Crystal record: ScRh2Si (I4/mmm)

The starting structure is a calculated one from the Alexandria database (agm002356074).

Method
Our DFT code relaxed the cell in r2SCAN, with our DFT code's soft PAW datasets, plane waves to 500 eV, Gaussian smearing of 0.1 eV. That geometry also served for the hybrid HSE06 (our DFT code). A copy was also relaxed with PBEsol (our DFT code) and the machine-learned potential PET-OMAD-S.

Computing times, on virtual CPUs of a shared Intel Xeon server
Method | k-points | One run
r2SCAN (our DFT code) | 13×13×13 | 3 min on 1 CPU
r2SCAN (VASP) | 13×13×13 | not given
PBEsol (our DFT code) | 13×13×13 | 63 s on 1 CPU
mBEEF (VASP) | 13×13×13 | not given
r2SCAN+SOC (our DFT code) | 13×13×13 | 2.9 min on 2 CPUs
HSE06 (our DFT code) | 12×12×12 | 83 s on 8 CPUs
PET-OMAD-S | n/a | under 1 s on 1 CPU
PBEsol+DMFT (w2dynamics) | 10×10×10 | not given
One run is the wall time to compute the 4-atom cell from scratch, at fixed geometry with those k-points, plus any analysis of its bands, orbitals and charges, which differs between methods. DMFT's k-points and times are for primitive cells, which can have fewer atoms, and one run covers its bands and all the iterations of its loop.

The Fermi velocity is from interpolated bands, which at times puts it 10 to 20% too low. HSE06 tends to make a metal's bands too wide and its moments too large, so a GGA is often nearer to measurement. The density of states is a broadened average over interpolated bands, and can be 20% or more from the value at the Fermi level itself.

Structure
The crystal is tetragonal (I4/mmm). Its primitive cell in POSCAR format:
ScRh2Si
1.0
-2.0738 2.0738 3.3291
2.0738 -2.0738 3.3291
2.0738 2.0738 -3.3291
Si Sc Rh
1 1 2
Direct
0.5 0.5 0
0 0 0
0.75 0.25 0.5
0.25 0.75 0.5

Properties
Formation energy (eV/atom): r2SCAN gives −1.013, PBEsol gives −1.000, PET-OMAD-S gives −1.005
Volume per atom (Å³): r2SCAN gives 14.32, PBEsol gives 14.10, PET-OMAD-S gives 14.07
Bulk modulus (GPa): PBEsol gives 202, PET-OMAD-S gives 193
Density of states at E_F (states/eV per atom): r2SCAN gives 0.27, HSE06 gives 0.20, PBEsol gives 0.28
Highest phonon at Γ (cm⁻¹): PBEsol gives 323, PET-OMAD-S gives 320
Mean Fermi velocity (10⁵ m/s): r2SCAN gives 6.7, HSE06 gives 8.5, PBEsol gives 6.5

It has no band gap in r2SCAN. It has none in HSE06 either. Dynamical mean-field theory (PBEsol+DMFT in w2dynamics; U = 4.5 eV and J = 0.67 eV on Rh d) describes the paramagnet at 600 K. Such results depend on U and J. The paramagnet is a Fermi liquid. It has a mass enhancement of 1.1 and no large unscreened d moment.

Stability
At 0 K, PBEsol finds no imaginary vibration at the zone centre.